Computed properties of Mg5S4Te (R3m)

Mg5S4Te was modelled from Cd5S4Te (R3m; itself made from CdS by substitution) by replacing Cd by Mg.

The geometry is from PBEsol (Quantum ESPRESSO, 45 Ry cutoff) under symmetry constraints. Single-point runs followed with r2SCAN (VASP). Values from the machine-learned potential PET-OMAD-S+D3(BJ) follow a separate relaxation.

Computing times, on virtual CPUs of a shared server
Method | k-points | One run
PBEsol (Quantum ESPRESSO) | 7×7×7 | 2.6 min on 6 CPUs
r2SCAN (VASP) | 7×7×7 | not given
PET-OMAD-S+D3(BJ) | n/a | under 1 s on 1 CPU
One run is the wall time to compute the 10-atom cell from scratch, at fixed geometry with those k-points, plus any analysis of its bands, orbitals and charges, which differs between methods.

Spin-orbit coupling is left out of the properties listed below, though the crystal holds Te. The formation energy's elemental references include the S8 molecule.

The crystal is trigonal (R3m). Its primitive cell in JSON:
{"lattice_angstrom": [[0.0, -3.5464, -2.0475], [0.0, 3.5464, -2.0475], [16.8121, 1.1821, 2.0475]], "species": ["S", "S", "S", "S", "Mg", "Mg", "Mg", "Mg", "Mg", "Te"], "fractional": [[0.0895, 0.5447, 0.6342], [0.2963, 0.1481, 0.4444], [0.5028, 0.7514, 0.2542], [0.7093, 0.3547, 0.064], [0.0131, 0.0065, 0.0196], [0.1864, 0.5932, 0.7796], [0.3933, 0.1966, 0.5899], [0.5999, 0.7999, 0.3998], [0.8064, 0.4032, 0.2096], [0.9031, 0.9515, 0.8546]]}

Property | Method and value
Band gap (eV) | PBEsol gives 1.08, r2SCAN gives 1.76
Formation energy (eV/atom) | PBEsol gives −1.263, PET-OMAD-S+D3(BJ) gives −1.315
Volume per atom (Å³) | PBEsol gives 24.42, PET-OMAD-S+D3(BJ) gives 23.65
Bulk modulus (GPa) | PET-OMAD-S+D3(BJ) gives 54

In PBEsol the gap is direct; the valence edge is mainly Te p; the conduction edge is mainly Mg s and S s.

At 0 K, PET-OMAD-S+D3(BJ) finds no imaginary vibration in a supercell of 40 atoms.